Relaxed structures: InGaSeTe

In a sheet of InGaSeTe, one Se atom in 9 was replaced by Sb, I or Bi. All runs used one cell of 36 atoms, in which the atoms and the in-plane lattice relaxed.

A sheet of InGaSeTe, relaxed in r2SCAN:
36
Lattice="12.1943 0 0 -6.0972 10.5606 0 0 0 18.1966" pbc="T T F"
Te 0 2.347 6.518
Te 4.065 2.347 6.518
Te 8.13 2.347 6.518
Te -2.032 5.867 6.518
Te 2.032 5.867 6.518
Te 6.097 5.867 6.518
Te -4.065 9.387 6.518
Te 0 9.387 6.518
Te 4.065 9.387 6.518
In 0 0 8.029
In 4.065 0 8.029
In 8.13 0 8.029
In -2.032 3.52 8.029
In 2.032 3.52 8.029
In 6.097 3.52 8.029
In -4.065 7.04 8.029
In 0 7.04 8.029
In 4.065 7.04 8.029
Ga 0 0 10.641
Ga 4.065 0 10.641
Ga 8.13 0 10.641
Ga -2.032 3.52 10.641
Ga 2.032 3.52 10.641
Ga 6.097 3.52 10.641
Ga -4.065 7.04 10.641
Ga 0 7.04 10.641
Ga 4.065 7.04 10.641
Se 2.032 1.173 11.672
Se 6.097 1.173 11.672
Se 10.162 1.173 11.672
Se 0 4.694 11.672
Se 4.065 4.694 11.672
Se 8.13 4.694 11.672
Se -2.032 8.214 11.672
Se 2.032 8.214 11.672
Se 6.097 8.214 11.672

A sheet of InGaSeTe, relaxed in PBEsol:
36
Lattice="12.0796 0 0 -6.0398 10.4612 0 0 0 18.1966" pbc="T T F"
Te 0 2.325 6.511
Te 4.027 2.325 6.511
Te 8.053 2.325 6.511
Te -2.013 5.812 6.511
Te 2.013 5.812 6.511
Te 6.04 5.812 6.511
Te -4.027 9.299 6.511
Te 0 9.299 6.511
Te 4.027 9.299 6.511
In 0 0 8.035
In 4.027 0 8.035
In 8.053 0 8.035
In -2.013 3.487 8.035
In 2.013 3.487 8.035
In 6.04 3.487 8.035
In -4.027 6.974 8.035
In 0 6.974 8.035
In 4.027 6.974 8.035
Ga 0 0 10.633
Ga 4.027 0 10.633
Ga 8.053 0 10.633
Ga -2.013 3.487 10.633
Ga 2.013 3.487 10.633
Ga 6.04 3.487 10.633
Ga -4.027 6.974 10.633
Ga 0 6.974 10.633
Ga 4.027 6.974 10.633
Se 2.013 1.162 11.683
Se 6.04 1.162 11.683
Se 10.066 1.162 11.683
Se 0 4.649 11.683
Se 4.027 4.649 11.683
Se 8.053 4.649 11.683
Se -2.013 8.137 11.683
Se 2.013 8.137 11.683
Se 6.04 8.137 11.683

A sheet of InGaSeTe, relaxed in r2SCAN+D3(BJ)-ATM:
36
Lattice="12.1358 0 0 -6.0679 10.5099 0 0 0 18.1966" pbc="T T F"
Te 0 2.336 6.516
Te 4.045 2.336 6.516
Te 8.091 2.336 6.516
Te -2.023 5.839 6.516
Te 2.023 5.839 6.516
Te 6.068 5.839 6.516
Te -4.045 9.342 6.516
Te 0 9.342 6.516
Te 4.045 9.342 6.516
In 0 0 8.033
In 4.045 0 8.033
In 8.091 0 8.033
In -2.023 3.503 8.033
In 2.023 3.503 8.033
In 6.068 3.503 8.033
In -4.045 7.007 8.033
In 0 7.007 8.033
In 4.045 7.007 8.033
Ga 0 0 10.638
Ga 4.045 0 10.638
Ga 8.091 0 10.638
Ga -2.023 3.503 10.638
Ga 2.023 3.503 10.638
Ga 6.068 3.503 10.638
Ga -4.045 7.007 10.638
Ga 0 7.007 10.638
Ga 4.045 7.007 10.638
Se 2.023 1.168 11.674
Se 6.068 1.168 11.674
Se 10.113 1.168 11.674
Se 0 4.671 11.674
Se 4.045 4.671 11.674
Se 8.091 4.671 11.674
Se -2.023 8.174 11.674
Se 2.023 8.174 11.674
Se 6.068 8.174 11.674

A sheet of InGaSeTe, relaxed in HISS:
36
Lattice="12.1137 0 0 -6.0568 10.4907 0 0 0 18.1966" pbc="T T F"
Te 0 2.331 6.542
Te 4.038 2.331 6.542
Te 8.076 2.331 6.542
Te -2.019 5.828 6.542
Te 2.019 5.828 6.542
Te 6.057 5.828 6.542
Te -4.038 9.325 6.542
Te 0 9.325 6.542
Te 4.038 9.325 6.542
In 0 0 8.03
In 4.038 0 8.03
In 8.076 0 8.03
In -2.019 3.497 8.03
In 2.019 3.497 8.03
In 6.057 3.497 8.03
In -4.038 6.994 8.03
In 0 6.994 8.03
In 4.038 6.994 8.03
Ga 0 0 10.635
Ga 4.038 0 10.635
Ga 8.076 0 10.635
Ga -2.019 3.497 10.635
Ga 2.019 3.497 10.635
Ga 6.057 3.497 10.635
Ga -4.038 6.994 10.635
Ga 0 6.994 10.635
Ga 4.038 6.994 10.635
Se 2.019 1.166 11.654
Se 6.057 1.166 11.654
Se 10.095 1.166 11.654
Se 0 4.663 11.654
Se 4.038 4.663 11.654
Se 8.076 4.663 11.654
Se -2.019 8.159 11.654
Se 2.019 8.159 11.654
Se 6.057 8.159 11.654

A sheet of InGaSeTe, relaxed in HSE06:
36
Lattice="12.1945 0 0 -6.0972 10.5607 0 0 0 18.1966" pbc="T T F"
Te 0 2.347 6.52
Te 4.065 2.347 6.52
Te 8.13 2.347 6.52
Te -2.032 5.867 6.52
Te 2.032 5.867 6.52
Te 6.097 5.867 6.52
Te -4.065 9.387 6.52
Te 0 9.387 6.52
Te 4.065 9.387 6.52
In 0 0 8.022
In 4.065 0 8.022
In 8.13 0 8.022
In -2.032 3.52 8.022
In 2.032 3.52 8.022
In 6.097 3.52 8.022
In -4.065 7.04 8.022
In 0 7.04 8.022
In 4.065 7.04 8.022
Ga 0 0 10.644
Ga 4.065 0 10.644
Ga 8.13 0 10.644
Ga -2.032 3.52 10.644
Ga 2.032 3.52 10.644
Ga 6.097 3.52 10.644
Ga -4.065 7.04 10.644
Ga 0 7.04 10.644
Ga 4.065 7.04 10.644
Se 2.032 1.173 11.675
Se 6.097 1.173 11.675
Se 10.162 1.173 11.675
Se 0 4.694 11.675
Se 4.065 4.694 11.675
Se 8.13 4.694 11.675
Se -2.032 8.214 11.675
Se 2.032 8.214 11.675
Se 6.097 8.214 11.675

Sb substituting for Se in a sheet of InGaSeTe, 1 in 9, relaxed in r2SCAN:
36
Lattice="12.1079 0 0 -6.0539 10.4857 0 0 0 18.1966" pbc="T T F"
Te 8.072 2.336 6.444
Te -2.023 5.823 6.444
Te 2.018 5.805 6.415
Te 6.059 5.823 6.444
Te -0.018 9.331 6.415
Te 4.054 9.331 6.415
Te 0.026 2.315 6.513
Te 4.01 2.315 6.513
Te -4.036 9.35 6.513
In -2.017 3.495 8.022
In 6.053 3.495 8.022
In -4.036 6.991 8.022
In 0.015 6.999 7.985
In 4.021 6.999 7.985
In 2.018 10.469 7.985
In 2.018 3.535 8.119
In -1.983 10.466 8.119
In 6.019 10.466 8.119
Ga 8.072 0.019 10.602
Ga 6.063 3.501 10.639
Ga 10.08 3.501 10.639
Ga -0.016 6.981 10.602
Ga 4.052 6.981 10.602
Ga 8.072 6.979 10.639
Ga 0.05 0.029 10.742
Ga 3.986 0.029 10.742
Ga 2.018 3.438 10.742
Se 2.018 8.156 11.611
Se 6.106 1.17 11.651
Se 10.038 1.17 11.651
Se -0.03 4.703 11.651
Se 4.066 4.703 11.651
Se 8.072 4.66 11.673
Se -1.996 8.108 11.651
Se 6.032 8.108 11.651
Sb 2.018 1.165 12.122

Sb substituting for Se in a sheet of InGaSeTe, 1 in 9, relaxed in PBEsol:
36
Lattice="11.9773 0 0 -5.9887 10.3727 0 0 0 18.1966" pbc="T T F"
Te 7.985 2.311 6.436
Te 1.996 5.74 6.405
Te -2.001 5.76 6.436
Te 5.994 5.76 6.436
Te -0.02 9.232 6.405
Te 4.012 9.232 6.405
Te 0.03 2.288 6.507
Te 3.962 2.288 6.507
Te -3.992 9.255 6.507
In -1.995 3.457 8.027
In 5.987 3.457 8.027
In -3.992 6.916 8.027
In 0.016 6.924 7.988
In 3.976 6.924 7.988
In 1.996 10.354 7.988
In 1.996 3.502 8.126
In -1.958 10.351 8.126
In 5.95 10.351 8.126
Ga 7.985 0.017 10.591
Ga 5.996 3.462 10.63
Ga 9.974 3.462 10.63
Ga -0.015 6.906 10.591
Ga 4.007 6.906 10.591
Ga 7.985 6.907 10.63
Ga 0.049 0.028 10.734
Ga 3.943 0.028 10.734
Ga 1.996 3.401 10.734
Se 1.996 8.068 11.623
Se 6.039 1.156 11.664
Se 9.931 1.156 11.664
Se 7.985 4.61 11.683
Se -0.028 4.652 11.664
Se 4.021 4.652 11.664
Se -1.974 8.022 11.664
Se 5.967 8.022 11.664
Sb 1.996 1.153 12.132

Sb substituting for Se in a sheet of InGaSeTe, 1 in 9, relaxed in r2SCAN+D3(BJ)-ATM:
36
Lattice="12.0509 0 0 -6.0255 10.4364 0 0 0 18.1966" pbc="T T F"
Te 8.034 2.325 6.442
Te -2.014 5.795 6.442
Te 2.008 5.775 6.415
Te 6.031 5.795 6.442
Te -0.02 9.288 6.415
Te 4.037 9.288 6.415
Te 0.026 2.304 6.514
Te 3.991 2.304 6.514
Te -4.017 9.307 6.514
In -2.008 3.479 8.027
In 6.025 3.479 8.027
In -4.017 6.958 8.027
In 0.015 6.966 7.988
In 4.002 6.966 7.988
In 2.008 10.419 7.988
In 2.008 3.517 8.125
In -1.975 10.417 8.125
In 5.992 10.417 8.125
Ga 8.034 0.018 10.596
Ga 6.034 3.484 10.636
Ga 10.034 3.484 10.636
Ga -0.016 6.948 10.596
Ga 4.033 6.948 10.596
Ga 8.034 6.947 10.636
Ga 0.052 0.03 10.742
Ga 3.964 0.03 10.742
Ga 2.008 3.418 10.742
Se 6.077 1.164 11.648
Se 9.991 1.164 11.648
Se -0.029 4.681 11.648
Se 4.046 4.681 11.648
Se -1.986 8.07 11.648
Se 2.008 8.117 11.608
Se 6.003 8.07 11.648
Se 8.034 4.638 11.673
Sb 2.008 1.16 12.131

I substituting for Se in a sheet of InGaSeTe, 1 in 9, spin-polarized, relaxed in r2SCAN:
36
Lattice="12.3759 0 0 -6.188 10.7179 0 0 0 18.1966" pbc="T T F"
Te 8.251 2.385 6.549
Te -2.065 5.953 6.549
Te 2.063 5.972 6.49
Te 6.19 5.953 6.549
Te 0.015 9.518 6.49
Te 4.11 9.518 6.49
Te -0.008 2.386 6.574
Te 4.133 2.386 6.574
Te -4.125 9.518 6.574
In 2.063 3.609 7.995
In 0.01 7.151 8.005
In 4.115 7.151 8.005
In -2.031 10.7 7.995
In 2.063 10.706 8.005
In 6.156 10.7 7.995
In 6.204 3.582 8.052
In 10.297 3.582 8.052
In 8.251 7.127 8.052
Ga 2.063 3.937 10.595
Ga 0.022 7.158 10.629
Ga 4.103 7.158 10.629
Ga -1.747 10.536 10.595
Ga 5.872 10.536 10.595
Ga 2.063 10.692 10.629
Ga 6.22 3.591 10.676
Ga 10.281 3.591 10.676
Ga 8.251 7.108 10.676
Se 2.063 8.336 11.638
I 2.063 1.191 11.688
Se 6.256 1.164 11.673
Se 10.245 1.164 11.673
Se -0.011 4.836 11.673
Se 4.136 4.836 11.673
Se 8.251 4.763 11.698
Se -2.005 8.291 11.673
Se 6.13 8.291 11.673

I substituting for Se in a sheet of InGaSeTe, 1 in 9, spin-polarized, relaxed in PBEsol:
36
Lattice="12.2446 0 0 -6.1223 10.6041 0 0 0 18.1966" pbc="T T F"
Te 8.163 2.359 6.542
Te -2.043 5.89 6.542
Te 2.041 5.915 6.478
Te 6.124 5.89 6.542
Te 0.021 9.414 6.478
Te 4.061 9.414 6.478
Te -0.012 2.363 6.565
Te 4.093 2.363 6.565
Te -4.082 9.412 6.565
In 2.041 3.576 7.994
In 0.011 7.076 8.015
In 4.071 7.076 8.015
In -2.005 10.583 7.994
In 2.041 10.592 8.015
In 6.086 10.583 7.994
In 6.141 3.545 8.061
In 10.185 3.545 8.061
In 8.163 7.048 8.061
Ga 2.041 3.885 10.583
Ga 0.021 7.081 10.626
Ga 4.061 7.081 10.626
Ga -1.737 10.429 10.583
Ga 5.819 10.429 10.583
Ga 2.041 10.58 10.626
Ga 6.151 3.551 10.668
Ga 10.175 3.551 10.668
Ga 8.163 7.036 10.668
I 2.041 1.178 11.661
Se 6.188 1.162 11.688
Se 10.138 1.162 11.688
Se 8.163 4.713 11.713
Se -0.019 4.778 11.688
Se 4.1 4.778 11.688
Se -1.994 8.199 11.688
Se 2.041 8.248 11.656
Se 6.075 8.199 11.688

I substituting for Se in a sheet of InGaSeTe, 1 in 9, spin-polarized, relaxed in r2SCAN+D3(BJ)-ATM:
36
Lattice="12.3114 0 0 -6.1557 10.662 0 0 0 18.1966" pbc="T T F"
Te 8.208 2.372 6.545
Te -2.054 5.922 6.545
Te 2.052 5.941 6.486
Te 6.158 5.922 6.545
Te 0.016 9.468 6.486
Te 4.088 9.468 6.486
Te -0.008 2.374 6.571
Te 4.112 2.374 6.571
Te -4.104 9.468 6.571
In 2.052 3.591 7.998
In 0.01 7.114 8.01
In 4.094 7.114 8.01
In -2.02 10.643 7.998
In 6.123 10.643 7.998
In 2.052 10.651 8.01
In 6.173 3.564 8.056
In 10.242 3.564 8.056
In 8.208 7.088 8.056
Ga 2.052 3.911 10.592
Ga 0.021 7.12 10.627
Ga 4.083 7.12 10.627
Ga -1.743 10.484 10.592
Ga 5.847 10.484 10.592
Ga 2.052 10.638 10.627
Ga 6.186 3.571 10.672
Ga 10.229 3.571 10.672
Ga 8.208 7.073 10.672
Se 2.052 8.293 11.641
I 2.052 1.185 11.687
Se 6.222 1.163 11.676
Se 10.193 1.163 11.676
Se 8.208 4.739 11.7
Se -0.014 4.807 11.676
Se 4.118 4.807 11.676
Se -2 8.246 11.676
Se 6.103 8.246 11.676

I substituting for Se in a sheet of InGaSeTe, 1 in 9, spin-polarized, relaxed in HISS:
36
Lattice="12.3096 0 0 -6.1548 10.6604 0 0 0 18.1966" pbc="T T F"
Te 2.052 5.941 6.517
Te 0.016 9.466 6.517
Te 4.087 9.466 6.517
Te -0.008 2.374 6.603
Te 4.111 2.374 6.603
Te 8.206 2.373 6.576
Te -2.055 5.92 6.576
Te 6.158 5.92 6.576
Te -4.103 9.467 6.603
In 2.052 3.59 7.994
In 0.009 7.112 8.006
In 4.094 7.112 8.006
In -2.02 10.642 7.994
In 6.123 10.642 7.994
In 2.052 10.65 8.006
In 6.171 3.563 8.055
In 10.242 3.563 8.055
In 8.206 7.088 8.055
Ga 2.052 3.923 10.583
Ga 0.023 7.12 10.623
Ga 4.08 7.12 10.623
Ga -1.732 10.476 10.583
Ga 5.835 10.476 10.583
Ga 2.052 10.634 10.623
Ga 6.187 3.572 10.672
Ga 10.226 3.572 10.672
Ga 8.206 7.07 10.672
Se 2.052 8.291 11.616
I 2.052 1.184 11.664
Se 6.22 1.154 11.651
Se 10.193 1.154 11.651
Se 8.206 4.738 11.68
Se -0.006 4.81 11.651
Se 4.109 4.81 11.651
Se -1.993 8.25 11.651
Se 6.096 8.25 11.651

I substituting for Se in a sheet of InGaSeTe, 1 in 9, spin-polarized, relaxed in HSE06:
36
Lattice="12.3828 0 0 -6.1914 10.7238 0 0 0 18.1966" pbc="T T F"
Te 2.064 5.978 6.494
Te 0.018 9.522 6.494
Te 4.11 9.522 6.494
Te -0.008 2.388 6.578
Te 4.136 2.388 6.578
Te 8.255 2.386 6.552
Te -2.066 5.956 6.552
Te 6.194 5.956 6.552
Te -4.128 9.523 6.578
In 2.064 3.612 7.984
In 6.208 3.584 8.045
In 10.302 3.584 8.045
In 8.255 7.13 8.045
In 0.009 7.155 8
In 4.118 7.155 8
In -2.031 10.705 7.984
In 2.064 10.713 8
In 6.159 10.705 7.984
Ga 2.064 3.943 10.594
Ga 0.022 7.162 10.634
Ga 4.105 7.162 10.634
Ga -1.745 10.54 10.594
Ga 5.872 10.54 10.594
Ga 2.064 10.698 10.634
Ga 6.224 3.593 10.68
Ga 10.286 3.593 10.68
Ga 8.255 7.112 10.68
Se 2.064 8.341 11.639
I 2.064 1.192 11.681
Se 6.258 1.164 11.675
Se 10.252 1.164 11.675
Se -0.009 4.838 11.675
Se 4.137 4.838 11.675
Se 8.255 4.766 11.702
Se -2.006 8.297 11.675
Se 6.134 8.297 11.675

Bi substituting for Se in a sheet of InGaSeTe, 1 in 9, relaxed in r2SCAN:
36
Lattice="12.133 0 0 -6.0665 10.5075 0 0 0 18.1966" pbc="T T F"
Te 8.089 2.341 6.441
Te -2.027 5.835 6.441
Te 2.022 5.811 6.417
Te 6.071 5.835 6.441
Te -0.023 9.353 6.417
Te 4.067 9.353 6.417
Te 0.028 2.319 6.519
Te 4.016 2.319 6.519
Te -4.044 9.373 6.519
In -2.022 3.502 8.015
In 6.066 3.502 8.015
In -4.044 7.005 8.015
In 0.015 7.014 7.977
In 4.029 7.014 7.977
In 2.022 10.49 7.977
In 2.022 3.54 8.126
In -1.99 10.489 8.126
In 6.034 10.489 8.126
Ga 8.089 0.019 10.592
Ga 6.078 3.509 10.63
Ga 10.099 3.509 10.63
Ga -0.017 6.995 10.592
Ga 4.061 6.995 10.592
Ga 8.089 6.991 10.63
Ga 0.04 0.023 10.753
Ga 4.004 0.023 10.753
Ga 2.022 3.456 10.753
Se 6.129 1.173 11.639
Se 10.048 1.173 11.639
Se -0.036 4.721 11.639
Se 4.08 4.721 11.639
Se -1.996 8.116 11.639
Se 6.04 8.116 11.639
Se 2.022 8.172 11.596
Se 8.089 4.67 11.663
Bi 2.022 1.167 12.252

Bi substituting for Se in a sheet of InGaSeTe, 1 in 9, relaxed in PBEsol:
36
Lattice="12.0047 0 0 -6.0024 10.3964 0 0 0 18.1966" pbc="T T F"
Te 8.003 2.316 6.432
Te 2.001 5.745 6.408
Te -2.006 5.773 6.432
Te 6.008 5.773 6.432
Te -0.027 9.257 6.408
Te 4.028 9.257 6.408
Te 0.033 2.291 6.512
Te 3.968 2.291 6.512
Te -4.002 9.28 6.512
In -2 3.465 8.02
In 6.001 3.465 8.02
In -4.002 6.932 8.02
In 0.016 6.94 7.98
In 3.985 6.94 7.98
In 2.001 10.378 7.98
In 2.001 3.505 8.135
In -1.967 10.377 8.135
In 5.968 10.377 8.135
Ga 8.003 0.018 10.581
Ga 6.012 3.471 10.621
Ga 9.995 3.471 10.621
Ga -0.015 6.922 10.581
Ga 4.017 6.922 10.581
Ga 8.003 6.92 10.621
Ga 0.042 0.024 10.747
Ga 3.96 0.024 10.747
Ga 2.001 3.417 10.747
Se 2.001 8.086 11.607
Se 6.062 1.16 11.651
Se 9.944 1.16 11.651
Se 8.003 4.621 11.672
Se -0.034 4.67 11.651
Se 4.035 4.67 11.651
Se -1.975 8.032 11.651
Se 5.976 8.032 11.651
Bi 2.001 1.155 12.261

Bi substituting for Se in a sheet of InGaSeTe, 1 in 9, relaxed in r2SCAN+D3(BJ)-ATM:
36
Lattice="12.0746 0 0 -6.0373 10.4569 0 0 0 18.1966" pbc="T T F"
Te 8.05 2.33 6.439
Te -2.017 5.806 6.439
Te 2.012 5.783 6.415
Te 6.042 5.806 6.439
Te -0.023 9.308 6.415
Te 4.048 9.308 6.415
Te 0.028 2.308 6.519
Te 3.997 2.308 6.519
Te -4.025 9.327 6.519
In -2.013 3.486 8.02
In 6.038 3.486 8.02
In -4.025 6.97 8.02
In 0.015 6.98 7.981
In 4.01 6.98 7.981
In 2.012 10.439 7.981
In 2.012 3.524 8.129
In -1.98 10.438 8.129
In 6.004 10.438 8.129
Ga 8.05 0.019 10.588
Ga 6.049 3.492 10.629
Ga 10.05 3.492 10.629
Ga -0.016 6.962 10.588
Ga 4.041 6.962 10.588
Ga 8.05 6.958 10.629
Ga 0.041 0.024 10.748
Ga 3.984 0.024 10.748
Ga 2.012 3.438 10.748
Se 6.099 1.167 11.639
Se 10 1.167 11.639
Se -0.035 4.698 11.639
Se 4.06 4.698 11.639
Se -1.986 8.077 11.639
Se 2.012 8.133 11.596
Se 6.011 8.077 11.639
Se 8.05 4.648 11.665
Bi 2.012 1.162 12.251
